Relaxed structures: KAlO2

In KAlO2, every Al atom was replaced by Ga or In. Each began in the structure of KAlO2, and the atoms and the lattice relaxed within its symmetry.

KAlO2 (Pna21), relaxed in r2SCAN (our DFT code):
{"group": "Pna2_1", "cell": {"a": 5.503, "b": 7.711, "c": 5.48}, "sites": [["Al", "4a", 0.0384, 0.6251, 0.0059], ["K", "4a", 0.0328, 0.1228, 0.9916], ["O", "4a", 0.0108, 0.5505, 0.3081], ["O", "4a", 0.1642, 0.2021, 0.4592]]}

KAlO2 (Pna21), relaxed in LDA (GPAW):
{"group": "Pna2_1", "cell": {"a": 5.435, "b": 7.634, "c": 5.399}, "sites": [["Al", "4a", 0.0424, 0.6252, 0.0061], ["K", "4a", 0.0341, 0.1228, 0.989], ["O", "4a", 0.0138, 0.5569, 0.316], ["O", "4a", 0.1539, 0.196, 0.4538]]}

KAlO2 (Pna21), relaxed in r2SCAN+rVV10 (our DFT code):
{"group": "Pna2_1", "cell": {"a": 5.473, "b": 7.717, "c": 5.433}, "sites": [["Al", "4a", 0.0368, 0.6249, 0.0058], ["K", "4a", 0.0249, 0.1225, 0.9917], ["O", "4a", 0.012, 0.5536, 0.3121], ["O", "4a", 0.1658, 0.2028, 0.4553]]}

KAlO2 (Pna21), relaxed in TM (VASP):
{"group": "Pna2_1", "cell": {"a": 5.487, "b": 7.789, "c": 5.41}, "sites": [["Al", "4a", 0.0317, 0.6246, 0.0055], ["K", "4a", 0.0133, 0.1215, 0.9928], ["O", "4a", 0.0126, 0.5564, 0.316], ["O", "4a", 0.1743, 0.2069, 0.4506]]}

KAlO2 (Pna21), relaxed in HISS (our DFT code):
{"group": "Pna2_1", "cell": {"a": 5.503, "b": 7.649, "c": 5.487}, "sites": [["Al", "4a", 0.0406, 0.6253, 0.0061], ["K", "4a", 0.0408, 0.1231, 0.9916], ["O", "4a", 0.0103, 0.5481, 0.305], ["O", "4a", 0.162, 0.2011, 0.4622]]}

KGaO2 (Pna21), relaxed in PBEsol (our DFT code):
{"group": "Pna2_1", "cell": {"a": 5.523, "b": 8.049, "c": 5.489}, "sites": [["Ga", "4a", 0.0407, 0.625, 0.0051], ["K", "4a", 0.0199, 0.1232, 0.9833], ["O", "4a", 0.0153, 0.5682, 0.3327], ["O", "4a", 0.1407, 0.1872, 0.4436]]}

KGaO2 (Pna21), relaxed in r2SCAN+rVV10 (our DFT code):
{"group": "Pna2_1", "cell": {"a": 5.473, "b": 8.095, "c": 5.431}, "sites": [["Ga", "4a", 0.0384, 0.6249, 0.0048], ["K", "4a", 0.0068, 0.1236, 0.9832], ["O", "4a", 0.0169, 0.5675, 0.3341], ["O", "4a", 0.1432, 0.1893, 0.4428]]}

KGaO2 (Pna21), relaxed in HSE06 (our DFT code):
{"group": "Pna2_1", "cell": {"a": 5.599, "b": 7.988, "c": 5.557}, "sites": [["Ga", "4a", 0.0414, 0.6251, 0.0056], ["K", "4a", 0.0281, 0.1229, 0.986], ["O", "4a", 0.0155, 0.5647, 0.3264], ["O", "4a", 0.1463, 0.1902, 0.4468]]}

KGaO2 (Pna21), relaxed in HISS (our DFT code):
{"group": "Pna2_1", "cell": {"a": 5.573, "b": 7.928, "c": 5.529}, "sites": [["Ga", "4a", 0.0422, 0.6251, 0.0058], ["K", "4a", 0.0289, 0.123, 0.9862], ["O", "4a", 0.0156, 0.5637, 0.3252], ["O", "4a", 0.1467, 0.1909, 0.4477]]}

KInO2 (Pna21), relaxed in PBEsol (our DFT code):
{"group": "Pna2_1", "cell": {"a": 5.663, "b": 8.865, "c": 5.62}, "sites": [["In", "4a", 0.0463, 0.625, 0.997], ["K", "4a", 0.0152, 0.1247, 0.9693], ["O", "4a", 0.014, 0.5857, 0.3614], ["O", "4a", 0.0967, 0.1663, 0.4372]]}

KInO2 (Pna21), relaxed in LDA (GPAW):
{"group": "Pna2_1", "cell": {"a": 5.388, "b": 8.939, "c": 5.367}, "sites": [["In", "4a", 0.0419, 0.6249, 0.9908], ["K", "4a", 0.0019, 0.1253, 0.962], ["O", "4a", 0.009, 0.5871, 0.371], ["O", "4a", 0.0824, 0.1641, 0.4409]]}

KInO2 (Pna21), relaxed in r2SCAN+rVV10 (our DFT code):
{"group": "Pna2_1", "cell": {"a": 5.49, "b": 9.041, "c": 5.479}, "sites": [["In", "4a", 0.0419, 0.6249, 0.9925], ["K", "4a", 0.0011, 0.1253, 0.9643], ["O", "4a", 0.0101, 0.5853, 0.3669], ["O", "4a", 0.0876, 0.1659, 0.4411]]}

KInO2 (Pna21), relaxed in TM (VASP):
{"group": "Pna2_1", "cell": {"a": 5.444, "b": 9.18, "c": 5.437}, "sites": [["In", "4a", 0.0399, 0.6249, 0.9894], ["K", "4a", 0.0034, 0.8745, 0.4607], ["O", "4a", 0.0099, 0.5864, 0.3724], ["O", "4a", 0.0801, 0.1642, 0.4423]]}

KGaO2 (Pna21), held on the lattice of KAlO2, relaxed in r2SCAN (our DFT code):
{"group": "Pna2_1", "cell": {"a": 5.503, "b": 7.712, "c": 5.476}, "sites": [["Ga", "4a", 0.0378, 0.6244, 0.0062], ["K", "4a", 0.0171, 0.1203, 0.9913], ["O", "4a", 0.0217, 0.5728, 0.3329], ["O", "4a", 0.1504, 0.1892, 0.4344]]}

KGaO2 (Pna21), held on the lattice of KAlO2, relaxed in PBEsol (our DFT code):
{"group": "Pna2_1", "cell": {"a": 5.515, "b": 7.68, "c": 5.49}, "sites": [["Ga", "4a", 0.041, 0.6246, 0.0062], ["K", "4a", 0.0272, 0.1206, 0.9901], ["O", "4a", 0.0205, 0.574, 0.3334], ["O", "4a", 0.1446, 0.1856, 0.4351]]}

KGaO2 (Pna21), held on the lattice of KAlO2, relaxed in r2SCAN+rVV10 (our DFT code):
{"group": "Pna2_1", "cell": {"a": 5.473, "b": 7.72, "c": 5.431}, "sites": [["Ga", "4a", 0.0353, 0.6242, 0.0063], ["K", "4a", 0.0089, 0.1198, 0.9913], ["O", "4a", 0.0243, 0.5744, 0.3362], ["O", "4a", 0.1527, 0.19, 0.431]]}

KGaO2 (Pna21), held on the lattice of KAlO2, relaxed in HSE06 (our DFT code):
{"group": "Pna2_1", "cell": {"a": 5.531, "b": 7.684, "c": 5.515}, "sites": [["Ga", "4a", 0.042, 0.6247, 0.0061], ["K", "4a", 0.0283, 0.1214, 0.9908], ["O", "4a", 0.0201, 0.5706, 0.3293], ["O", "4a", 0.1458, 0.1873, 0.4385]]}

KGaO2 (Pna21), held on the lattice of KAlO2, relaxed in HISS (our DFT code):
{"group": "Pna2_1", "cell": {"a": 5.503, "b": 7.648, "c": 5.488}, "sites": [["Ga", "4a", 0.0429, 0.6247, 0.0061], ["K", "4a", 0.0286, 0.1217, 0.9906], ["O", "4a", 0.0197, 0.5694, 0.3281], ["O", "4a", 0.1455, 0.1879, 0.4399]]}
